Relaxed structures: Cd2ZnS2Te

In Cd2ZnS2Te, every Zn atom was replaced by Mg or Hg. Each began in the structure of Cd2ZnS2Te, and the atoms and the lattice relaxed within its symmetry.

Cd2ZnS2Te (P3m1), relaxed in LDA (Quantum ESPRESSO):
{"group": "P3m1", "cell": {"a": 4.097, "c": 10.28}, "sites": [["Cd", "1a", 0, 0, 0.0221], ["Cd", "1c", "2/3", "1/3", 0.3422], ["S", "1a", 0, 0, 0.2616], ["S", "1c", "2/3", "1/3", 0.5859], ["Te", "1b", "1/3", "2/3", 0.8953], ["Zn", "1b", "1/3", "2/3", 0.6429]]}

Cd2MgS2Te (P3m1), relaxed in r2SCAN (our DFT code):
{"group": "P3m1", "cell": {"a": 4.263, "c": 10.541}, "sites": [["Cd", "1a", 0, 0, 0.0233], ["Cd", "1c", "2/3", "1/3", 0.3366], ["Mg", "1b", "1/3", "2/3", 0.6403], ["S", "1a", 0, 0, 0.2639], ["S", "1c", "2/3", "1/3", 0.5799], ["Te", "1b", "1/3", "2/3", 0.9059]]}

Cd2HgS2Te (P3m1), relaxed in r2SCAN (our DFT code):
{"group": "P3m1", "cell": {"a": 4.325, "c": 10.606}, "sites": [["Cd", "1a", 0, 0, 0.0248], ["Cd", "1c", "2/3", "1/3", 0.332], ["Hg", "1b", "1/3", "2/3", 0.6457], ["S", "1a", 0, 0, 0.2633], ["S", "1c", "2/3", "1/3", 0.572], ["Te", "1b", "1/3", "2/3", 0.9122]]}

Cd2HgS2Te (P3m1), relaxed in LDA (Quantum ESPRESSO):
{"group": "P3m1", "cell": {"a": 4.239, "c": 10.413}, "sites": [["Cd", "1a", 0, 0, 0.0257], ["Cd", "1c", "2/3", "1/3", 0.3318], ["Hg", "1b", "1/3", "2/3", 0.6444], ["S", "1a", 0, 0, 0.264], ["S", "1c", "2/3", "1/3", 0.5723], ["Te", "1b", "1/3", "2/3", 0.9118]]}
